Magnetic moments of RbKCrF6 (P63mc)

The starting structure is that of K2MnF6 (P63mc), with Mn replaced by Cr, and the K on one of its sites replaced by Rb.

Method
VASP relaxed the atoms and the lattice in PBE+U, with PBE PAW potentials (F, K_sv, Cr_pv, Rb_sv), a 520 eV cutoff, Gaussian smearing of 0.05 eV, U = 3.7 eV on Cr d and 5×5×3 k-points along the computed cell's own vectors. r2SCAN was run once at that geometry, with no U, from the same starting spins. Its potential for Cr has the 3p shell in the core. The spins are collinear and spin–orbit coupling is left out, so no moment has an orbital part. An atom's moment is the part within a sphere round it, so the atoms' moments needn't add up to the cell's. In a test, such moments on V to Ni lay typically 0.2 to 0.4 μB from measured ordered moments. In a test, a search of spin orders like the one below ended with antiparallel spins for three in four known antiferromagnets, and with parallel ones for seven in eight ferromagnets.

Computing times, on virtual CPUs of a shared server
Method | k-points | Work | Runs | Total CPU time
PBE+U (VASP) | 5×5×3 | 1 cell of 18 atoms, relaxed | 3 | 53 min
r2SCAN (VASP) | 5×5×3 | 1 cell of 18 atoms, fixed geometry | 1 | 58 min
A total includes any relaxation, mostly from another method's geometry, and further runs for band edges, spin states, other properties or references, whose cells and meshes can differ.

The PBE+U formation energy is against the pure elements, each relaxed by the same method but with no U on Cr. It includes the fitted corrections of Wang et al. (2021) that the Materials Project uses: −0.462 eV for each F and −1.999 eV for each Cr. In a test on known compounds, such values lay typically 0.05 eV per atom from measured enthalpies, and over 0.18 in one case of ten. It doesn't show whether the crystal is stable against other compounds.

Structure
The crystal is hexagonal (P63mc). Its 18-atom cell in extended XYZ format, in Å:
18
Lattice="5.9809 0 0 -2.9905 5.1796 0 0 0 9.7747" pbc="T T T"
F 1.691 2.477 6.307
F -1.3 2.703 1.419
F 0 4.954 1.419
F 2.99 0.226 6.307
F 4.29 2.477 6.307
F 1.3 2.703 1.419
F -1.345 4.23 3.553
F 1.646 0.95 8.44
F 2.99 3.28 8.44
F 0 1.9 3.553
F 1.345 4.23 3.553
F 4.335 0.95 8.44
K 0 0 0.906
K 0 0 5.794
Cr 2.99 1.727 7.409
Cr 0 3.453 2.522
Rb 2.99 1.727 3.648
Rb 0 3.453 8.536

Spin moments in μB, in the same order of atoms:
PBE+U: −0.01 −0.01 −0.01 −0.01 −0.01 −0.01 0.00 0.00 0.00 0.00 0.00 0.00 0.00 0.00 2.00 2.00 0.00 0.00
r2SCAN: 0.00 0.00 0.00 0.00 0.00 0.00 0.00 0.00 0.00 0.00 0.00 0.00 0.00 0.00 1.95 1.95 0.00 0.00

Results
Net spin moment of the 18-atom cell: PBE+U gives 4.00 μB, r2SCAN gives 4.00 μB
Formation energy: PBE+U gives −2.972 eV/atom
Volume: PBE+U gives 16.82 Å³ per atom

In PBE+U the state given has parallel spins, and a gap at the computed k-points. Its spins started with sizes of 4 μB on Cr. The crystal was first relaxed from a start with parallel spins, and one other pattern of signs was then tried at that geometry. The first state is the one given. The other had antiparallel spins that cancel, and lay within 1 meV per atom of Cr of it, above or below. So small a difference leaves the true order open. The relaxation kept the symmetry of the atoms and their starting spins. Any distortions of under 0.02 Å were then averaged out.